Relaxed structures: Al2PAs

In Al2PAs, one Al atom in 18 (site 2 of 6) was replaced by Cd or Sn. All runs used one cell of 36 atoms, in which the atoms and the lattice relaxed.

Al2PAs (Cm), relaxed in r2SCAN (VASP):
{"group": "Cm", "cell": {"a": 13.063, "b": 3.942, "c": 11.145, "beta": 115.2}, "sites": [["Al", "2a", 0.0035, 0, 0.9984], ["Al", "2a", 0.0047, 0, 0.5057], ["Al", "2a", 0.1621, 0.5, 0.8291], ["Al", "2a", 0.1672, 0.5, 0.3276], ["Al", "2a", 0.3302, 0, 0.1663], ["Al", "2a", 0.3325, 0, 0.6731], ["As", "2a", 0.001, 0.5, 0.3752], ["As", "2a", 0.3327, 0.5, 0.0387], ["As", "2a", 0.3332, 0.5, 0.5435], ["P", "2a", 0.0004, 0.5, 0.8755], ["P", "2a", 0.1659, 0, 0.2058], ["P", "2a", 0.1665, 0, 0.7111]]}

Al2PAs (Cm), relaxed in PBE (VASP):
{"group": "Cm", "cell": {"a": 13.164, "b": 3.973, "c": 11.232, "beta": 115.19}, "sites": [["Al", "2a", 0.0039, 0, 0.9982], ["Al", "2a", 0.0052, 0, 0.5063], ["Al", "2a", 0.1617, 0.5, 0.8287], ["Al", "2a", 0.1672, 0.5, 0.327], ["Al", "2a", 0.3299, 0, 0.1662], ["Al", "2a", 0.3324, 0, 0.6737], ["As", "2a", 0.0011, 0.5, 0.3753], ["As", "2a", 0.3327, 0.5, 0.0384], ["As", "2a", 0.3331, 0.5, 0.5436], ["P", "2a", 0.0004, 0.5, 0.8755], ["P", "2a", 0.1658, 0, 0.2056], ["P", "2a", 0.1666, 0, 0.7115]]}

Cd substituting for Al (site 2 of 6) in Al2PAs (Cm), 1 in 18, relaxed in r2SCAN (VASP):
36
Lattice="6.5852 -5.8573 -0.0128 6.5852 5.8573 -0.0128 -4.809 0 10.215" pbc="T T T"
Al 0.051 -0.023 0.01
Al 6.637 1.975 -0.002
As 4.229 -1.952 0.395
As 10.778 -0.004 0.361
As 4.193 1.956 0.374
Al 10.133 -1.952 1.673
Al 3.551 0.002 1.692
Al 10.136 1.95 1.68
P 7.802 -1.952 2.066
P 1.206 -0.003 2.089
P 7.791 1.956 2.076
Al 7.226 0.005 3.298
Al 0.64 1.948 3.31
Al 7.194 3.905 3.313
As 4.824 -3.881 3.798
As 4.824 -0.024 3.798
As 4.795 3.905 3.802
Al 4.255 1.933 5.148
Al 4.18 -1.952 5.168
Al -2.33 0.019 5.161
As 8.428 0.108 5.419
As 1.843 1.844 5.432
As 1.747 -1.952 5.515
Cd 7.687 -1.952 6.916
Al 1.119 0.018 6.909
Al 7.704 1.935 6.897
P 5.195 -1.952 7.264
P -1.232 0.006 7.264
P 5.353 1.946 7.251
Al 4.687 -3.902 8.468
Al 4.687 -0.003 8.468
Al 4.751 3.905 8.489
P 2.355 -3.927 8.947
P 2.355 0.022 8.947
P 2.47 3.905 9.04
Al 1.837 -1.952 10.193

Cd substituting for Al (site 2 of 6) in Al2PAs (Cm), 1 in 18, relaxed in PBE (VASP):
36
Lattice="6.6389 -5.8965 -0.0125 6.6389 5.8965 -0.0125 -4.8477 0 10.3054" pbc="T T T"
Al 0.058 -0.025 0.01
Al 6.697 1.99 -0.002
As 4.265 -1.966 0.397
As 10.867 -0.004 0.362
As 4.228 1.969 0.374
Al 10.211 -1.966 1.688
Al 3.576 0.003 1.708
Al 10.215 1.962 1.695
P 7.866 -1.966 2.079
P 1.216 -0.004 2.104
P 7.855 1.969 2.091
Al 7.288 0.006 3.319
Al 0.649 1.96 3.332
Al 7.254 3.931 3.336
As 4.865 -3.905 3.831
As 4.865 -0.026 3.831
As 4.834 3.931 3.835
Al 4.216 -1.966 5.224
Al -2.342 0.021 5.214
Al 4.296 1.944 5.201
As 8.499 0.108 5.466
As 1.86 1.858 5.478
As 1.759 -1.966 5.563
Cd 7.747 -1.966 6.986
Al 1.123 0.019 6.98
Al 7.762 1.946 6.967
P 5.239 -1.966 7.331
P -1.243 0.007 7.332
P 5.395 1.959 7.32
Al 4.72 -3.927 8.541
Al 4.72 -0.004 8.541
Al 4.788 3.931 8.565
P 2.374 -3.954 9.027
P 2.374 0.023 9.027
P 2.491 3.931 9.118
Al 1.856 -1.966 10.282

Sn substituting for Al (site 2 of 6) in Al2PAs (Cm), 1 in 18, relaxed in r2SCAN (VASP):
36
Lattice="6.5511 -5.9289 0.0012 6.5511 5.9289 0.0012 -4.7626 0 10.1236" pbc="T T T"
Al 0.044 0.024 0.016
Al 6.595 1.953 0.017
As 4.186 -1.976 0.406
As 10.721 -0.003 0.395
As 4.17 1.979 0.394
Al 10.086 -1.976 1.683
Al 3.532 0.002 1.681
Al 10.083 1.975 1.682
P 7.754 -1.976 2.082
P 1.197 -0.008 2.087
P 7.748 1.984 2.089
Al 7.171 -3.954 3.271
Al 7.171 0.002 3.271
Al 7.172 3.953 3.311
As 4.785 -3.946 3.789
As 4.785 -0.006 3.789
As 4.775 3.953 3.793
Al 4.172 -1.976 5.086
Al -2.295 0.005 5.107
Al 4.256 1.971 5.108
As 8.37 0.13 5.425
As 1.819 1.846 5.423
As 1.759 -1.976 5.495
Al 1.142 -3.918 6.845
Sn 7.707 -1.976 6.802
Al 1.142 -0.035 6.845
P 5.204 -1.976 7.217
P -1.207 0.002 7.203
P 5.344 1.975 7.204
Al 4.704 -3.981 8.418
Al 4.704 0.029 8.418
Al 4.77 3.953 8.404
P 2.376 -3.955 8.878
P 2.376 0.002 8.878
P 2.457 3.953 8.983
Al 1.847 -1.976 10.118

Sn substituting for Al (site 2 of 6) in Al2PAs (Cm), 1 in 18, relaxed in PBE (VASP):
36
Lattice="6.6025 -5.9782 0.0025 6.6025 5.9782 0.0025 -4.798 0 10.2061" pbc="T T T"
Al 0.05 0.024 0.014
Al 6.652 1.969 0.017
As 4.221 -1.993 0.409
As 10.805 -0.003 0.398
As 4.203 1.996 0.395
Al 10.161 -1.993 1.698
Al 3.555 0.002 1.695
Al 10.158 1.991 1.697
P 7.815 -1.993 2.097
P 1.206 -0.009 2.102
P 7.808 2.002 2.105
Al 7.23 -3.988 3.291
Al 7.23 0.002 3.291
Al 7.231 3.985 3.334
As 4.824 -3.979 3.821
As 4.824 -0.007 3.821
As 4.813 3.985 3.825
Al 4.208 -1.993 5.136
Al -2.306 0.006 5.154
Al 4.296 1.987 5.157
As 1.772 -1.993 5.541
As 8.437 0.138 5.468
As 1.835 1.854 5.466
Al 1.148 -3.948 6.909
Sn 7.768 -1.993 6.861
Al 1.148 -0.037 6.909
P 5.24 -1.993 7.283
P -1.216 0.001 7.267
P 5.386 1.991 7.269
Al 4.738 -4.015 8.485
Al 4.738 0.029 8.485
Al 4.806 3.985 8.473
P 2.396 -3.988 8.954
P 2.396 0.002 8.954
P 2.48 3.985 9.061
Al 1.868 -1.993 10.201
